Relaxed structures: Cs2LiLaCl6

The Li and La atoms of Cs2LiLaCl6 were arranged in different patterns on the sites that they share. All patterns used one cell of 20 atoms with 4 of these sites, and the atoms and the lattice relaxed.

Cs2LiLaCl6 (P4/mmm), P4/mmm order with 67% unlike pairs, relaxed in PBE (VASP):
{"group": "P4/mmm", "cell": {"a": 7.61, "c": 5.634}, "sites": [["Cl", "1b", 0, 0, 0.5], ["Cl", "1d", 0.5, 0.5, 0.5], ["Cl", "4j", 0.2459, 0.2459, 0], ["Cs", "2e", 0, 0.5, 0.5], ["La", "1c", 0.5, 0.5, 0], ["Li", "1a", 0, 0, 0]]}

Cs2LiLaCl6 (P4/mmm), P4/mmm order with 33% unlike pairs, relaxed in PBE (VASP):
{"group": "P4/mmm", "cell": {"a": 5.548, "c": 11.246}, "sites": [["Cl", "2e", 0, 0.5, 0.5], ["Cl", "2f", 0, 0.5, 0], ["Cl", "2g", 0, 0, 0.2579], ["Cs", "2h", 0.5, 0.5, 0.1894], ["La", "1b", 0, 0, 0.5], ["Li", "1a", 0, 0, 0]]}
